Relaxed structures from a DFT study of Mo on Sr's site in SrTiO3 (Pm-3m)

They can include metastable forms and reference structures, such as a clean host or a free molecule. Learned potentials proposed many of the starting structures, and made any amorphous part.

A periodic cell (MoO36Sr11Ti12, charge +3, net moment 1 μB), relaxed in HSE06:
60
Lattice="3.9067 7.8133 3.9067 3.9067 3.9067 -7.8133 -3.9067 7.8133 -3.9067" pbc="T T T"
O 1.509 11.746 -9.992
Ti 1.857 13.767 -9.819
Ti 1.979 9.647 -9.708
O 2.092 9.787 -7.875
Sr -0.013 11.739 -7.876
O 1.84 13.602 -7.873
Mo 3.905 19.056 -7.371
O 2.374 3.926 -6.081
O 3.888 13.839 -6.068
O -1.742 7.851 -6
O 0.001 9.961 -6.039
O 5.618 11.741 -6.004
O 1.804 15.638 -5.967
Ti 1.946 5.945 -5.944
O 3.893 6.163 -5.948
O 1.788 7.846 -5.881
O 2.09 11.732 -5.888
Ti 1.849 13.609 -5.937
Ti 5.623 13.614 -5.882
Ti -1.736 9.773 -5.826
Ti 2.07 9.778 -5.8
O -0.032 13.518 -5.818
O 3.913 17.432 -5.758
O 3.91 9.646 -5.719
O 2.022 5.8 -3.961
O 6.303 9.96 -3.965
O 2.076 13.681 -3.978
O 5.63 13.798 -3.969
Sr -0.018 7.829 -3.928
Sr 3.843 7.792 -3.918
O 1.834 9.787 -3.935
O -1.728 9.896 -3.94
Sr 0.038 11.738 -3.9
Sr 3.909 11.726 -3.905
Sr 3.882 15.633 -3.932
O -0.013 13.759 -2.299
O -0.074 6.054 -2.164
O 3.968 9.915 -2.174
Ti 1.939 13.727 -2.07
O 1.645 3.849 -2.01
O -1.728 3.891 -2.038
Ti 1.885 5.841 -2.043
O 2.063 7.795 -1.999
Ti 5.778 9.679 -1.895
Ti 1.887 9.777 -1.932
O 1.847 11.734 -1.938
O -1.838 11.759 -1.923
O 3.895 13.533 -1.857
O 0.02 9.633 -1.835
O 1.781 5.833 -0.063
Sr -0.025 7.791 -0.065
Sr 3.865 7.773 -0.098
Sr -0.039 11.727 -0.076
Sr 3.883 11.738 -0.083
O 1.507 13.859 -0.071
Sr 0.027 3.932 0.006
O 2.211 9.756 0.009
O 5.643 9.794 -0.037
Ti 2.036 5.91 1.838
O 3.9 8.542 3.17

A periodic cell (MoO36Sr11Ti12, charge +2, net moment 2 μB), relaxed in HSE06:
60
Lattice="3.9067 7.8133 3.9067 3.9067 3.9067 -7.8133 -3.9067 7.8133 -3.9067" pbc="T T T"
Ti 1.841 9.856 -9.792
O 1.984 11.754 -9.635
O 2.018 15.683 -9.64
O 0.027 9.746 -9.411
Sr 3.844 7.751 -7.859
Sr 3.86 11.732 -7.853
O 2.134 9.748 -7.762
Sr -0.01 11.76 -7.828
O 1.854 13.684 -7.756
Sr 3.883 15.623 -7.816
Ti 5.75 9.691 -5.966
O -0.039 9.761 -5.963
O 3.984 13.63 -5.989
Ti 2.02 5.824 -5.938
O 3.921 5.952 -5.913
Ti 1.935 9.739 -5.899
Ti -1.948 9.795 -5.892
Ti 1.891 13.651 -5.934
O 1.995 15.675 -5.903
O 1.947 7.861 -5.767
O 1.963 11.727 -5.829
O 1.937 3.955 -5.724
O 0.01 13.648 -5.701
O -0.034 5.907 -5.618
O 3.938 9.789 -5.624
Sr 3.963 11.724 -3.957
Sr 3.856 7.778 -3.912
Sr -0.028 7.853 -3.93
O 6.382 10.057 -3.882
Sr 0.005 11.732 -3.946
O 2.146 13.697 -3.864
Sr 3.91 15.632 -3.932
O 2.09 5.87 -3.839
O -1.728 9.847 -3.81
O 1.811 9.824 -3.847
O 5.661 13.768 -3.825
O -0.041 5.929 -2.154
O 4.002 9.796 -2.165
O 0 13.822 -2.155
O -1.859 3.908 -2.005
Ti 1.846 5.883 -2.038
Ti -1.983 9.737 -2.024
Ti 1.909 9.759 -2
Ti 5.896 9.818 -2.007
Ti 2.079 13.617 -2.039
O 1.804 3.865 -1.918
O 1.984 7.824 -1.923
O 1.948 11.768 -1.838
O 1.831 15.612 -1.821
O 0.058 9.775 -1.747
O 0.01 1.6 -1.495
Mo -0.001 15.279 -0.853
Sr 3.924 7.831 -0.179
Sr 3.936 11.725 -0.055
O 1.742 5.837 0.034
O 1.438 13.944 0.019
O 2.222 9.731 0.061
O 5.655 9.747 0.081
Ti 1.915 9.801 1.887
O 2.094 7.794 2.071

A periodic cell (MoO36Sr11Ti12, charge +4), relaxed in DD-RSH-CAM:
60
Lattice="3.9067 7.8133 3.9067 3.9067 3.9067 -7.8133 -3.9067 7.8133 -3.9067" pbc="T T T"
O 1.394 11.734 -9.996
Ti 1.832 13.827 -9.829
Ti 1.976 9.598 -9.664
O 2.106 9.781 -7.864
O 1.849 13.604 -7.885
Sr -0.015 11.743 -7.836
Mo 3.91 18.991 -7.31
O 2.487 3.906 -6.076
O 3.874 13.816 -6.052
Ti 1.941 5.993 -5.955
O -1.754 7.853 -5.982
O 0.013 9.936 -6.011
O 5.644 11.745 -6.004
Ti 1.843 13.611 -5.964
O 1.808 15.629 -5.964
O 3.894 6.204 -5.942
O 1.805 7.849 -5.875
O 2.067 11.733 -5.897
Ti 5.602 13.613 -5.888
Ti -1.718 9.764 -5.824
Ti 2.083 9.8 -5.798
O -0.034 13.538 -5.835
O 3.923 9.673 -5.717
O 3.922 17.382 -5.71
O 2.011 5.803 -3.965
O 2.067 13.679 -3.98
O 5.651 13.785 -3.97
Sr -0.005 7.843 -3.942
Sr 3.833 7.813 -3.91
O 1.864 9.8 -3.937
O -1.762 9.901 -3.941
O 6.412 9.97 -3.947
Sr 0.033 11.734 -3.92
Sr 3.896 11.734 -3.904
Sr 3.881 15.606 -3.901
O -0.014 13.761 -2.338
O -0.102 6.054 -2.182
O 4.01 9.933 -2.164
Ti 1.887 5.837 -2.079
Ti 1.92 13.721 -2.126
O -1.732 3.873 -2.029
O 1.68 3.866 -2.014
O 2.045 7.808 -2.011
O 0.018 9.648 -1.866
Ti 5.796 9.642 -1.851
Ti 1.869 9.777 -1.946
O -1.841 11.773 -1.924
O 1.854 11.754 -1.936
O 3.906 13.547 -1.875
O 1.776 5.852 -0.065
Sr -0.019 7.802 -0.081
Sr 3.844 7.778 -0.127
Sr -0.037 11.696 -0.091
Sr 3.878 11.731 -0.096
O 1.401 13.864 -0.05
Sr 0.037 3.942 -0.007
O 2.167 9.762 0
O 5.66 9.787 -0.02
Ti 2.034 5.931 1.777
O 3.901 8.461 3.244

A periodic cell (MoO36Sr11Ti12, charge +3, net moment 1 μB), relaxed in DD-RSH-CAM:
60
Lattice="3.9067 7.8133 3.9067 3.9067 3.9067 -7.8133 -3.9067 7.8133 -3.9067" pbc="T T T"
O 1.503 11.741 -9.988
Ti 1.851 13.767 -9.823
Ti 1.977 9.643 -9.707
O 2.089 9.79 -7.88
Sr -0.012 11.75 -7.873
O 1.845 13.613 -7.877
Mo 3.903 19.036 -7.352
O 2.382 3.918 -6.076
O 3.873 13.828 -6.06
O 3.892 6.163 -5.953
O -1.739 7.857 -5.996
O 0.016 9.948 -6.029
O 5.622 11.747 -6.007
O 1.813 15.64 -5.962
Ti 1.948 5.943 -5.95
O 1.81 7.842 -5.875
O 2.078 11.733 -5.89
Ti 1.848 13.612 -5.938
Ti 5.601 13.617 -5.883
Ti -1.713 9.774 -5.827
Ti 2.069 9.781 -5.809
O -0.033 13.534 -5.827
O 3.914 17.431 -5.756
O 3.91 9.658 -5.736
O 2.011 5.813 -3.965
O 6.307 9.956 -3.962
O 2.059 13.676 -3.974
O 5.626 13.79 -3.975
Sr -0.022 7.824 -3.923
Sr 3.846 7.792 -3.92
O 1.852 9.787 -3.941
O -1.733 9.897 -3.946
Sr 0.034 11.741 -3.9
Sr 3.912 11.719 -3.896
Sr 3.885 15.623 -3.92
O -0.014 13.76 -2.297
O -0.076 6.038 -2.157
O 3.973 9.909 -2.156
Ti 1.932 13.738 -2.066
O 1.676 3.848 -2.008
O -1.755 3.889 -2.036
Ti 1.889 5.845 -2.045
O 2.05 7.8 -2.006
O 0.02 9.646 -1.851
Ti 5.783 9.675 -1.892
Ti 1.886 9.785 -1.94
O 1.855 11.74 -1.949
O -1.852 11.76 -1.936
O 3.894 13.539 -1.864
O 1.793 5.843 -0.064
Sr -0.023 7.795 -0.071
Sr 3.861 7.776 -0.106
Sr -0.04 11.729 -0.09
Sr 3.882 11.73 -0.076
O 1.502 13.857 -0.062
Sr 0.029 3.94 -0.002
O 2.179 9.755 0.008
O 5.671 9.792 -0.037
Ti 2.037 5.916 1.839
O 3.901 8.507 3.203

A periodic cell (MoO36Sr11Ti12, charge +2, net moment 2 μB), relaxed in DD-RSH-CAM:
60
Lattice="3.9067 7.8133 3.9067 3.9067 3.9067 -7.8133 -3.9067 7.8133 -3.9067" pbc="T T T"
Ti 1.849 9.863 -9.78
O 2.009 15.686 -9.654
O 1.982 11.757 -9.64
O 0.024 9.748 -9.426
Sr 3.84 7.76 -7.859
Sr 3.852 11.739 -7.857
O 2.11 9.754 -7.761
Sr -0.01 11.761 -7.822
O 1.869 13.685 -7.758
Sr 3.879 15.622 -7.822
O 3.982 13.625 -5.971
Ti 2.021 5.833 -5.925
O 3.921 5.951 -5.896
Ti 1.935 9.745 -5.89
Ti -1.945 9.795 -5.88
O -0.039 9.753 -5.941
Ti 1.899 13.653 -5.929
O 1.996 15.673 -5.903
O 1.953 7.862 -5.779
O 1.952 11.728 -5.833
O 1.937 3.956 -5.728
O 0.012 13.654 -5.72
O -0.036 5.904 -5.637
O 3.939 9.794 -5.644
Sr 3.962 11.72 -3.956
Sr -0.019 7.849 -3.928
Sr 3.853 7.775 -3.906
O 1.829 9.819 -3.851
O 6.363 10.051 -3.88
Sr 0.005 11.722 -3.949
O 2.132 13.697 -3.867
Sr 3.919 15.633 -3.935
O 2.072 5.87 -3.839
O -1.751 9.843 -3.81
O 5.681 13.761 -3.821
O 0 13.819 -2.151
O -0.041 5.928 -2.141
O 3.998 9.795 -2.144
O -1.868 3.902 -1.999
Ti 1.851 5.883 -2.032
Ti -1.982 9.742 -2.012
Ti 1.914 9.759 -1.998
Ti 5.907 9.825 -1.994
Ti 2.077 13.616 -2.042
O 1.81 3.865 -1.917
O 1.978 7.824 -1.926
O 0.057 9.775 -1.772
O 1.95 11.767 -1.85
O 1.826 15.608 -1.822
O 0.009 1.602 -1.519
Mo -0.002 15.272 -0.86
Sr 3.929 7.842 -0.181
Sr 3.944 11.718 -0.054
O 1.757 5.844 0.028
O 1.454 13.934 0.022
O 2.195 9.733 0.06
O 5.676 9.747 0.086
Ti 1.845 5.788 1.842
Ti 1.914 9.802 1.897
O 2.097 7.791 2.071

A periodic cell (MoO36Sr11Ti12, charge +3, net moment 1 μB), relaxed in DD-RSH-CAM:
60
Lattice="3.9067 7.8133 3.9067 3.9067 3.9067 -7.8133 -3.9067 7.8133 -3.9067" pbc="T T T"
Ti 1.941 9.848 -9.678
O -0.007 9.868 -9.426
Sr 3.855 7.87 -7.822
O 2.103 9.755 -7.764
Sr 3.942 11.692 -7.774
O 1.755 13.681 -7.823
Sr 0.004 11.705 -7.716
Sr 3.938 15.626 -7.733
O 3.881 4.619 -7.077
O 3.904 13.539 -5.971
Ti 1.672 5.85 -5.872
O 0.029 9.584 -5.906
Ti 1.963 13.673 -5.937
O 2.054 15.651 -5.88
O 5.744 15.659 -5.874
O 2.192 7.768 -5.808
O 5.644 7.782 -5.781
Ti 1.904 9.726 -5.815
Ti -2.051 9.835 -5.767
O 1.858 11.715 -5.831
Ti 5.884 13.756 -5.821
O 3.989 9.927 -5.685
O -0.09 6.095 -5.62
Sr 0.04 11.732 -3.986
O 2.145 5.882 -3.917
O 1.88 9.781 -3.853
Sr 3.93 11.697 -3.944
Sr 3.881 15.67 -3.939
Sr -0.002 3.866 -3.824
Sr 3.896 7.825 -3.841
Sr -0.003 7.857 -3.845
O -1.735 9.885 -3.838
O 6.29 9.946 -3.849
O 2.056 13.724 -3.836
O 5.578 13.783 -3.842
O -0.019 5.777 -2.111
O 3.933 9.674 -2.052
Ti 1.978 5.877 -2.024
Ti -1.692 9.744 -1.957
O -0.011 13.49 -2.044
Ti 1.895 13.579 -2.029
O 2.072 3.913 -1.941
O 1.876 7.822 -1.934
Ti 2.09 9.736 -1.928
O 2.106 11.759 -1.853
O -0.006 2.246 -1.813
O 3.902 5.942 -1.827
O -1.723 7.855 -1.814
Ti 5.947 9.818 -1.832
O 0.043 9.922 -1.788
O 5.608 11.769 -1.801
O 1.467 15.635 -1.731
Mo -0.035 15.155 -0.436
O 1.835 5.877 0.047
Sr 3.914 7.8 -0.018
O 2.079 9.716 0.06
O 5.743 9.709 0.087
O 1.481 13.871 0.073
Ti 1.885 5.735 1.883
O 2.387 7.826 2.17
